Relaxed structures: LiMgH3

In LiMgH3, a fraction x of the Mg atoms was replaced by Zn. Every composition used one cell of 10 atoms with 2 of these sites, and the atoms and the lattice relaxed.

LiMgH3 (R3c), relaxed in vdW-DF2 (VASP):
{"group": "R3c", "cell": {"a": 4.957, "c": 13.465}, "sites": [["H", "18b", 0.0361, 0.3562, 0.2761], ["Li", "6a", 0, 0, 0.4977], ["Mg", "6a", 0, 0, 0.2074]]}

LiMgH3 (R3c), relaxed in HISS (our DFT code):
{"group": "R3c", "cell": {"a": 4.924, "c": 13.257}, "sites": [["H", "18b", 0.0086, 0.3047, 0.3917], ["Li", "6a", 0, 0, 0.0004], ["Mg", "6a", 0, 0, 0.2911]]}

LiMgH3 (R3c), relaxed in HSE06 (VASP):
{"group": "R3c", "cell": {"a": 4.921, "c": 13.247}, "sites": [["H", "18b", 0.0366, 0.363, 0.2747], ["Li", "6a", 0, 0, 0.0001], ["Mg", "6a", 0, 0, 0.2092]]}

Li2MgZnH6 (R3), relaxed in PBEsol (VASP):
{"group": "R3", "cell": {"a": 4.832, "c": 12.931}, "sites": [["H", "9b", 0.006, 0.7118, 0.8906], ["H", "9b", 0.0087, 0.3717, 0.0609], ["Li", "3a", 0, 0, 0.501], ["Li", "3a", 0, 0, 0.9987], ["Mg", "3a", 0, 0, 0.2881], ["Zn", "3a", 0, 0, 0.7906]]}

Li2MgZnH6 (R3), relaxed in vdW-DF2 (VASP):
{"group": "R3", "cell": {"a": 4.942, "c": 13.575}, "sites": [["H", "9b", 0.0338, 0.6787, 0.7697], ["H", "9b", 0.0368, 0.3447, 0.2712], ["Li", "3a", 0, 0, 0.017], ["Li", "3a", 0, 0, 0.4901], ["Mg", "3a", 0, 0, 0.7093], ["Zn", "3a", 0, 0, 0.2279]]}

Li2MgZnH6 (R3), relaxed in r2SCAN+D3(BJ) (our DFT code):
{"group": "R3", "cell": {"a": 4.805, "c": 12.907}, "sites": [["H", "9b", 0.038, 0.3421, 0.2728], ["H", "9b", 0.0443, 0.676, 0.7764], ["Li", "3a", 0, 0, 0.0016], ["Li", "3a", 0, 0, 0.4984], ["Mg", "3a", 0, 0, 0.7103], ["Zn", "3a", 0, 0, 0.2091]]}

Li2MgZnH6 (R3), relaxed in HISS (our DFT code):
{"group": "R3", "cell": {"a": 4.848, "c": 13.04}, "sites": [["H", "9b", 0.0099, 0.3723, 0.0607], ["H", "9b", 0.0109, 0.7113, 0.8911], ["Li", "3a", 0, 0, 0.5027], ["Li", "3a", 0, 0, 0.9967], ["Mg", "3a", 0, 0, 0.2896], ["Zn", "3a", 0, 0, 0.7885]]}

Li2MgZnH6 (R3), relaxed in HSE06 (VASP):
{"group": "R3", "cell": {"a": 4.851, "c": 13.054}, "sites": [["H", "9b", 0.0091, 0.71, 0.8913], ["H", "9b", 0.0116, 0.3714, 0.0607], ["Li", "3a", 0, 0, 0.5018], ["Li", "3a", 0, 0, 0.9966], ["Mg", "3a", 0, 0, 0.2895], ["Zn", "3a", 0, 0, 0.789]]}

Li2MgZnH6 (R3), relaxed in optB88-vdW (CP2K):
{"group": "R3", "cell": {"a": 4.902, "c": 13.145}, "sites": [["H", "9b", 0.009, 0.7094, 0.8917], ["H", "9b", 0.0106, 0.3711, 0.0609], ["Li", "3a", 0, 0, 0.5044], ["Li", "3a", 0, 0, 0.997], ["Mg", "3a", 0, 0, 0.2873], ["Zn", "3a", 0, 0, 0.7862]]}

LiZnH3 (R-3c), relaxed in PBEsol (VASP):
{"group": "R-3c", "cell": {"a": 4.779, "c": 13.888}, "sites": [["H", "18e", 0, 0.3376, 0.25], ["Li", "6b", 0, 0, 0], ["Zn", "6a", 0, 0, 0.25]]}

LiZnH3 (R-3c), relaxed in vdW-DF2 (VASP):
{"group": "R-3c", "cell": {"a": 4.963, "c": 14.953}, "sites": [["H", "18e", 0, 0.3288, 0.25], ["Li", "6b", 0, 0, 0], ["Zn", "6a", 0, 0, 0.25]]}

LiZnH3 (R-3c), relaxed in r2SCAN+D3(BJ) (our DFT code):
{"group": "R-3c", "cell": {"a": 4.779, "c": 13.976}, "sites": [["H", "18e", 0, 0.3348, 0.25], ["Li", "6b", 0, 0, 0], ["Zn", "6a", 0, 0, 0.25]]}

LiZnH3 (R-3c), relaxed in HISS (our DFT code):
{"group": "R-3c", "cell": {"a": 4.836, "c": 14.272}, "sites": [["H", "18e", 0, 0.3332, 0.25], ["Li", "6b", 0, 0, 0], ["Zn", "6a", 0, 0, 0.25]]}

LiZnH3 (R-3c), relaxed in HSE06 (VASP):
{"group": "R-3c", "cell": {"a": 4.834, "c": 14.187}, "sites": [["H", "18e", 0, 0.336, 0.25], ["Li", "6b", 0, 0, 0], ["Zn", "6a", 0, 0, 0.25]]}

LiZnH3 (R-3c), relaxed in optB88-vdW (CP2K):
{"group": "R-3c", "cell": {"a": 4.876, "c": 14.392}, "sites": [["H", "18e", 0, 0.3338, 0.25], ["Li", "6b", 0, 0, 0], ["Zn", "6a", 0, 0, 0.25]]}
